Computed properties of Al3Ga5N4P4 (P1)

Al3Ga5N4P4 was built from Ga2NP (Cm; itself made from GaP by substitution) by replacing 37.5% of the Ga by Al in an ordered pattern.

Structure relaxed by HSE06 in the program VASP. Also run on that structure: G0W0@r2SCAN (VASP).

Computing times, on virtual CPUs of a shared AMD EPYC server
Method | k-points | One run
HSE06 (VASP) | 2×2×2 | 3.9 min on 16 CPUs
r2SCAN (VASP) | 5×5×4 | 4.9 min on 6 CPUs
LMBJ (VASP) | 5×5×4 | 9.7 min on 2 CPUs
r2SCAN0 (VASP) | 3×3×3 | 9.9 min on 16 CPUs
G0W0@r2SCAN (VASP) | 2×2×2 | 12 min on 16 CPUs
One run is the wall time to compute the 16-atom cell from scratch, at fixed geometry with those k-points, plus any analysis of its bands, orbitals and charges, which differs between methods. Semilocal runs correct the energies, forces and stresses of HSE06 (VASP) for a coarse k-mesh, and a single run's time leaves them out.

The G0W0@r2SCAN gap is rough, as its basis and k-mesh aren't fully converged. The formation energy's elemental references include orthorhombic P. The HSE06 k-mesh is coarse, which can put its gap about 0.1 eV off.

The crystal is triclinic (P1). Its primitive cell in extended XYZ format, in Å:
16
Lattice="-5.7717 1.7446 0.0224 0.0054 6.9961 -0.0035 1.0762 3.5018 -6.0009" pbc="T T T"
N -2.566 5.248 -5.507
N -2.523 8.745 -5.546
N -0.003 7.034 -4.217
N 0.024 3.46 -4.238
P -3.176 6.983 -2.684
P -3.199 3.506 -2.696
P -0.496 5.278 -1.075
P -0.471 1.721 -1.087
Al -4.489 5.248 -5.684
Al 0.341 8.742 -3.314
Al -2.803 5.237 -1.241
Ga -4.519 8.745 -5.767
Ga -1.926 6.998 -4.65
Ga -1.91 10.493 -4.65
Ga 0.361 5.259 -3.249
Ga -2.785 1.754 -1.271

At 0 K, the machine-learned potential PET-MAD-S 1.6 finds no imaginary vibration in a supercell of 64 atoms. Its HSE06 energy of mixing from Ga2NP and Al2NP in the Cm structure is +18 meV/atom.

Property | Method and value
Band gap (eV) | HSE06 gives 1.23, G0W0@r2SCAN gives 1.41
Formation energy (eV/atom) | HSE06 gives −0.545
Volume per atom (Å³) | HSE06 gives 15.13

PBEsol in the program VASP disagrees on the band gap, giving 0.32 eV. Local-orbital PBEsol+D3(BJ) in the program GPAW disagrees on the band gap, giving 0.36 eV.